Computed properties of B4AlSb2As3 (Imm2)

B4AlSb2As3 was derived from Ga4AlSb5 (Imm2; itself made from GaSb by substitution) by replacing Ga by B, then replacing 60% of the Sb by As in an ordered pattern.

Method
The geometry is from PBE (VASP, 520 eV cutoff) under symmetry constraints. Single-point runs followed with the hybrid HSE06@PBE (GPAW). Values from the machine-learned potential PET-OMAD-S follow a separate relaxation.

Computing times, on virtual CPUs of a shared server
Method | k-points | One run
PBE (VASP) | 8×8×8 | not given
HSE06@PBE (GPAW) | 4×4×4 | 20 min on 4 CPUs
PET-OMAD-S | n/a | under 1 s on 1 CPU
One run is the wall time to compute the 10-atom cell from scratch, at fixed geometry with those k-points, plus any analysis of its bands, orbitals and charges, which differs between methods.

The HSE06@PBE k-mesh misses a band edge, which was reached by a step of 0.12 eV along the PBE bands. In PBE, the conduction edge lies off the points of symmetry and was only roughly located, which at times puts the electron mass 10% or more off. In PBE, the valence edge lies off the points of symmetry and was only roughly located, which at times puts the hole mass 10% or more off.

Structure
The crystal is orthorhombic (Imm2). Its primitive cell in POSCAR format:
B4AlSb2As3
1.0
-3.6595 0 0
0 0 -5.2076
1.8297 -9.1987 -2.6038
Al B Sb As
1 4 2 3
Direct
0 0.9816 0
0.3935 0.6296 0.7869
0.7883 0.201 0.5766
0.2117 0.7776 0.4234
0.6066 0.4165 0.2131
0.8847 0.3831 0.7693
0.1154 0.1524 0.2307
0.2988 0.9591 0.5975
0.7012 0.5566 0.4025
0.5 0.6923 0

Stability
At 0 K, PET-OMAD-S finds no imaginary vibration in a supercell of 80 atoms. In PBE it is unstable against its elements.

Properties
Property | Method and value
Band gap (eV) | PBE gives 0.55, HSE06@PBE gives 1.18
Formation energy (eV/atom) | PBE gives 0.202, PET-OMAD-S gives 0.192
Volume per atom (Å³) | PBE gives 17.53, PET-OMAD-S gives 16.93
Bulk modulus (GPa) | PET-OMAD-S gives 100
Harmonic-mean electron mass (m_e) | PBE gives 0.332
Harmonic-mean hole mass (m_e) | PBE gives 0.30

In PBE the gap is indirect; the valence edge is mainly As p and Sb p.